Tetragonal NiTa3Nb2Ru6 from first principles

NiTa3Nb2Ru6 was derived from TiTa3Nb2Ru6 (P4mm; itself made from TaRu by substitution) by replacing Ti by Ni.

Method
The DFT code relaxed the cell in r2SCAN, with the DFT code's soft PAW datasets, plane waves to 500 eV, Gaussian smearing of 0.1 eV. A copy was also relaxed with the hybrid HSE06 and PBEsol.

Computing times, on virtual CPUs of a shared AMD EPYC server
Method | k-points | One run
r2SCAN | 11×11×2 | 1.8 min on 1 CPU
PBEsol | 11×11×2 | 95 s on 1 CPU
r2SCAN (second run) | 11×11×2 | 70 s on 1 CPU
HSE06 | 10×10×2 | 83 s on 8 CPUs
HISS | 10×10×2 | 68 s on 8 CPUs
One run is the wall time to compute the 12-atom cell from scratch, at fixed geometry with those k-points, plus any analysis of its bands, orbitals and charges, which differs between methods.

A machine-learned potential finds that this structure, once disturbed, distorts and gains at least 6 meV per atom. The properties listed below are for a state with no moment on Ni. HSE06 tends to make a metal's bands too wide and its moments too large, so a GGA is often nearer to measurement. The density of states is a broadened average over interpolated bands, and can be 20% or more from the value at the Fermi level itself.

Properties
Property | Method and value
Formation energy (eV/atom) | r2SCAN gives −0.283, HSE06 gives −0.398, PBEsol gives −0.221
Volume per atom (Å³) | r2SCAN gives 15.23, HSE06 gives 15.14, PBEsol gives 14.95
Bulk modulus (GPa) | r2SCAN gives 248, PBEsol gives 253
Density of states within 0.4 eV of E_F (states/eV per atom) | r2SCAN gives 0.86, HSE06 gives 0.42, PBEsol gives 1.01

It has no band gap in r2SCAN. It has none in HSE06 or HISS either.

Stability
At 0 K, PBEsol finds no imaginary vibration at the zone centre, though the machine-learned potential SevenNet-l3i5 finds it unstable, with imaginary vibration at the zone centre (down to 91i cm⁻¹).

Structure
The crystal is tetragonal (P4mm). Its primitive cell in extended XYZ format, in Å:
12
Lattice="3.132 0 0 0 3.132 0 0 0 18.6371" pbc="T T T"
Ni 1.566 1.566 13.965
Nb 1.566 1.566 4.661
Nb 1.566 1.566 11.274
Ru 0 0 18.378
Ru 0 0 2.811
Ru 0 0 6.502
Ru 0 0 9.568
Ru 0 0 12.66
Ru 0 0 15.303
Ta 1.566 1.566 1.356
Ta 1.566 1.566 7.971
Ta 1.566 1.566 16.69